Relaxed structures: Bi2O2S

In Bi2O2S, every S atom was replaced by Se or Te. Each began in the structure of Bi2O2S, and the atoms and the lattice relaxed within its symmetry.

Bi2O2Se (I4/mmm), relaxed in BEEF-vdW (VASP):
{"group": "I4/mmm", "cell": {"a": 3.952, "c": 12.507}, "sites": [["Bi", "4e", 0, 0, 0.3522], ["O", "4d", 0, 0.5, 0.25], ["Se", "2a", 0, 0, 0]]}

Bi2O2Te (started in I4/mmm), relaxed in BEEF-vdW (VASP):
{"group": "Immm", "cell": {"a": 4.046, "b": 4.048, "c": 12.998}, "sites": [["Bi", "4i", 0, 0, 0.3459], ["O", "4j", 0, 0.5, 0.25], ["Te", "2a", 0, 0, 0]]}
